Relaxed structures: MgCdIn4O8

One point defect at a time was put into MgCdIn4O8: O vacancy (next to 3 In and 1 Mg); O vacancy (next to 1 Cd and 3 In); Mg-on-In antisite. The perfect cell has 28 atoms. Its lattice was held, and the atoms relaxed.

A neutral O vacancy (next to 3 In and 1 Mg) in MgCdIn4O8 (F-43m), 28-atom cell, relaxed in PBEsol (VASP):
27
Lattice="-4.5445 -4.5445 0 -4.5445 4.5445 0 0 0 -9.0891" pbc="T T T"
O -3.562 -3.487 -8.051
O -1.057 -0.982 -8.051
O -5.788 -1.119 -7.967
O -3.426 1.244 -7.967
In -3.437 3.437 -7.961
In -1.192 1.192 -7.904
Cd -6.769 2.224 -6.799
O -3.386 3.386 -5.751
In -5.682 -1.199 -5.741
In -3.346 1.138 -5.741
O -3.501 -1.043 -5.577
O -5.512 0.968 -5.566
Mg -4.318 4.318 -4.293
O -5.575 -1.051 -3.55
O -3.494 1.031 -3.55
In -3.402 -1.142 -3.424
In -5.664 1.119 -3.406
O -7.872 1.194 -3.332
O -5.738 3.327 -3.332
Cd -2.267 2.267 -2.236
O -3.369 -1.175 -1.228
O -5.761 1.217 -1.215
In -3.417 -3.372 -1.118
In -1.173 -1.127 -1.118
O -3.556 3.556 -1.057
O -1.033 1.033 -0.981
Mg -4.573 0.028 -0.045

A neutral Mg-on-In antisite in MgCdIn4O8 (F-43m), 28-atom cell, spin-polarized, relaxed in PBEsol (VASP):
28
Lattice="-4.5445 -4.5445 0 -4.5445 4.5445 0 0 0 -9.0891" pbc="T T T"
O -3.506 -3.506 -8.135
O -1.012 -1.012 -8.058
In -5.652 -3.384 -7.973
In -7.929 -1.108 -7.973
O -5.726 -1.182 -7.898
O -3.326 1.219 -7.906
Cd -2.287 -2.287 -6.835
O -5.735 -3.345 -5.752
O -7.889 -1.19 -5.752
In -5.688 -1.143 -5.687
In -3.4 1.144 -5.69
O -3.524 -1.024 -5.553
O -5.568 1.021 -5.553
Mg -4.536 -4.536 -4.518
O -5.592 -1.048 -3.513
O -3.54 1.005 -3.516
In -3.423 -1.185 -3.365
O -1.204 -1.204 -3.353
In -5.729 1.122 -3.365
O -3.361 -3.361 -3.311
Cd -2.301 2.244 -2.218
O -3.346 -1.221 -1.187
O -5.766 1.199 -1.187
Mg -3.395 -3.395 -1.145
In -1.155 -1.155 -1.139
O -5.51 -3.526 -1.042
O -8.07 -0.965 -1.042
Mg -4.533 0.012 -0.037
